Trigonal Ni2AgAl3 from first principles

The starting structure is that of Al (Fm-3m), with 1/6 of the Al replaced by Ag and 1/3 of the Al replaced by Ni in one ordered arrangement.

r2SCAN: meta-GGA DFT (our DFT code), gave the structure
HSE06: hybrid DFT (our DFT code), relaxed for itself
PBEsol: plane-wave DFT (our DFT code), relaxed for itself
MACE-MPA-0: machine-learned potential, relaxed for itself

Computing times, on virtual CPUs of a shared AMD EPYC server
Method | k-points | One run
r2SCAN (our DFT code) | 16×16×3 | 62 s on 1 CPU
r2SCAN (VASP) | 16×16×3 | not given
PBEsol (our DFT code) | 16×16×3 | 35 s on 1 CPU
r2SCAN+SOC (VASP) | 16×16×3 | not given
r2SCAN+rVV10 (our DFT code) | 16×16×3 | 42 s on 1 CPU
mBEEF (VASP) | 16×16×3 | not given
HSE06 (our DFT code) | 13×13×3 | 68 s on 4 CPUs
HSE03 (our DFT code) | 13×13×3 | 62 s on 4 CPUs
RPA@PBEsol (VASP) | n/a | not given
MACE-MPA-0 | n/a | under 1 s on 1 CPU
PBEsol+DMFT (w2dynamics) | 22×22×4 | not given
One run is the wall time to compute the 6-atom cell from scratch, at fixed geometry with those k-points, plus any analysis of its bands, orbitals and charges, which differs between methods. The RPA's time for a cell covers about twenty starts of its program, on the primitive cell and several k-meshes, which count as one run. DMFT's k-points and times are for primitive cells, which can have fewer atoms, and one run covers its bands and all the iterations of its loop.

The properties listed below are for a state with no moment on Ni. HSE06 tends to make a metal's bands too wide and its moments too large, so a GGA is often nearer to measurement. The density of states is a broadened average over interpolated bands, and can be 20% or more from the value at the Fermi level itself.

{"space_group": "P3m1 (No. 156)", "abc_angstrom": [2.779, 2.779, 12.369], "angles": [90, 90, 120], "sites": [["Al", "1a", 0, 0, 0.9817], ["Al", "1a", 0, 0, 0.4917], ["Al", "1b", 0.3333, 0.6667, 0.6804], ["Ni", "1c", 0.6667, 0.3333, 0.3467], ["Ni", "1c", 0.6667, 0.3333, 0.8312], ["Ag", "1b", 0.3333, 0.6667, 0.1682]]}

Formation energy (eV/atom): r2SCAN gives −0.174, HSE06 gives −0.201, PBEsol gives −0.198, MACE-MPA-0 gives −0.193
Volume per atom (Å³): r2SCAN gives 13.79, HSE06 gives 13.96, PBEsol gives 13.71, MACE-MPA-0 gives 14.17
Bulk modulus (GPa): r2SCAN gives 129, PBEsol gives 129, MACE-MPA-0 gives 103
Density of states at E_F (states/eV per atom): r2SCAN gives 0.41, HSE06 gives 0.26, PBEsol gives 0.44
Shear modulus (GPa): r2SCAN gives 49, PBEsol gives 48, MACE-MPA-0 gives 37
Debye temperature from elasticity (K): r2SCAN gives 393, PBEsol gives 387, MACE-MPA-0 gives 342

It has no band gap in r2SCAN. It has none in HSE06 or HSE03 either. Dynamical mean-field theory (PBEsol+DMFT in w2dynamics; U = 8.5 eV and J = 0.93 eV on Ni d) describes the paramagnet at 600 K. Such results depend on U and J. The paramagnet is a Fermi liquid. It has a mass enhancement of 1.2 and no large unscreened d moment.

At 0 K, PBEsol finds no imaginary vibration at the zone centre. The RPA's numerical error is about 5 meV per atom in a crystal with a clear gap and 15 in one without (40 in a magnetic metal), or at times three times that, so it doesn't resolve smaller differences. Its formation energies count from magnetic elements whose own energies can be 0.1 to 0.2 eV per atom off. In RPA@PBEsol (VASP), at the r2SCAN geometry and so with some strain energy, this crystal's formation energy from the elements is −0.159 eV/atom.